HfZrTaTiO8 (P2)

HfZrTaTiO8 was built from Hf2WTiO8 (C222; itself made from TiO2 by substitution) by replacing W by Ta, then replacing 50% of the Hf by Zr in an ordered pattern.

VASP relaxed the cell in r2SCAN, with PBE PAW potentials (O, Ti_sv, Zr_sv, Hf_pv, Ta_pv), a 520 eV cutoff, Gaussian smearing of 0.1 eV. A copy was also relaxed with PBEsol (VASP) and the machine-learned potential SevenNet-l3i5.

Computing times, on virtual CPUs of a shared Intel Xeon server
Method | k-points | One run
r2SCAN (VASP) | 7×7×6 | not given
r2SCAN (GPAW) | 7×7×6 | 21 min on 8 CPUs
PBEsol (VASP) | 7×7×6 | not given
SevenNet-l3i5 | n/a | under 1 s on 1 CPU
One run is the wall time to compute the 12-atom cell from scratch, at fixed geometry with those k-points, plus any analysis of its bands, orbitals and charges, which differs between methods.

The density of states is a broadened average over interpolated bands, and can be 20% or more from the value at the Fermi level itself. The spins were started parallel, and another order may lie lower.

The crystal is monoclinic, P2 (No. 3), with a = 5.607 Å, b = 5.603 Å, c = 5.836 Å, β = 118.6°. Its sites are O 2e (0.302, 0.502, 0.608), 2e (0.284, 0.243, 0.083), 2e (0.199, 0.998, 0.400), 2e (0.801, 0.756, 0.087); Ti 1c (1/2, 0.502, 0); Zr 1d (1/2, 0.256, 1/2); Hf 1b (0, 0.745, 1/2); Ta 1a (0, 0.000, 0).

Property | r2SCAN | PBEsol | SevenNet-l3i5
Band gap (eV) | 0.45 | 0.00 | n/a
Formation energy (eV/atom) | −3.479 | −3.245 | −3.143
Spin moment per atom (μB) | 0.08 | 0.05 | n/a
Volume per atom (Å³) | 13.41 | 13.16 | 13.68
Bulk modulus (GPa) | n/a | n/a | 158
Density of states within 0.4 eV of E_F (states/eV per atom) | n/a | 0.40 | n/a

In r2SCAN the valence edge is mainly Ti d; the conduction edge is mainly Ta d, Zr d and Ti d. The hybrid HSE06 in the program VASP has no result, as it failed a test of convergence. PBEsol+DMFT in the program w2dynamics has no result, as its self-consistent loop didn't settle.

At 0 K, SevenNet-l3i5 finds no imaginary vibration at the zone centre.